Monoclinic Sn5SSe4 from first principles

This crystal was built from Pb5SSe4 (C2/m; itself made from PbSe by substitution) by replacing Pb by Sn.

Method
The geometry is from r2SCAN (our DFT code, 500 eV cutoff) under symmetry constraints. Values from PBEsol (our DFT code), the machine-learned potential PET-MAD-S 1.6 and AM05 (VASP) follow a separate relaxation.

Computing times, on virtual CPUs of a shared AMD EPYC server
Method | k-points | One run
r2SCAN (our DFT code) | 6×6×6 | 1.8 min on 1 CPU
r2SCAN (GPAW) | 6×6×6 | not given
PBEsol (our DFT code) | 6×6×6 | 73 s on 1 CPU
AM05 (VASP) | 6×6×6 | not given
r2SCAN+rVV10 (our DFT code) | 6×6×6 | 38 s on 2 CPUs
HSE06 (our DFT code) | 4×4×4 | 63 s on 4 CPUs
HSE12s (our DFT code) | 4×4×4 | 92 s on 4 CPUs
PET-MAD-S 1.6 | n/a | under 1 s on 1 CPU
One run is the wall time to compute the 10-atom cell from scratch, at fixed geometry with those k-points, plus any analysis of its bands, orbitals and charges, which differs between methods. Semilocal runs correct the energies, forces and stresses of HSE06 (our DFT code) and HSE12s (our DFT code) for a coarse k-mesh, and a single run's time leaves them out.

The formation energy's elemental references include the S8 molecule.

Properties
Property | r2SCAN | PBEsol | PET-MAD-S 1.6 | AM05
Formation energy (eV/atom) | −0.408 | −0.451 | −0.417 | n/a
Volume per atom (Å³) | 26.68 | 25.75 | 26.87 | 25.84
Bulk modulus (GPa) | n/a | 57 | 51 | n/a
Shear modulus (GPa) | n/a | 32 | 26 | n/a
Debye temperature from elasticity (K) | n/a | 257 | 234 | n/a
Highest TO phonon at Γ (cm⁻¹) | 170 | 175 | 167 | n/a

It has no band gap in r2SCAN. It has none in HSE12s either. GAM in the program VASP disagrees on the volume per atom, giving 29.76 Å³.

Stability
The polar vibrations of monochalcogenides of Ge, Sn or Pb are sensitive to the pseudopotential, the basis and, with a narrow gap or none, the k-mesh. Under one functional, two programs can differ on them by tens of cm⁻¹, and even on whether the cell is stable, so a difference between methods needn't come from the functional. At 0 K, r2SCAN finds it unstable, with imaginary vibration at the zone centre (down to 60i cm⁻¹), though PBEsol finds no imaginary vibration at the zone centre.

Structure
The crystal is monoclinic (C2/m). Its primitive cell in POSCAR format:
Sn5SSe4
1.0
0 -4.2285 0
-7.0032 2.1143 -0.0031
-1.9139 2.1143 -9.0102
S Se Sn
1 4 5
Direct
0.5 0.5 0.5
0.302 0.9069 0.6971
0.8975 0.6973 0.0977
0.1025 0.3027 0.9023
0.698 0.0931 0.3029
0.0968 0.7891 0.4045
0.6975 0.6003 0.7946
0.3025 0.3997 0.2054
0.9032 0.2109 0.5955
0.5 0 0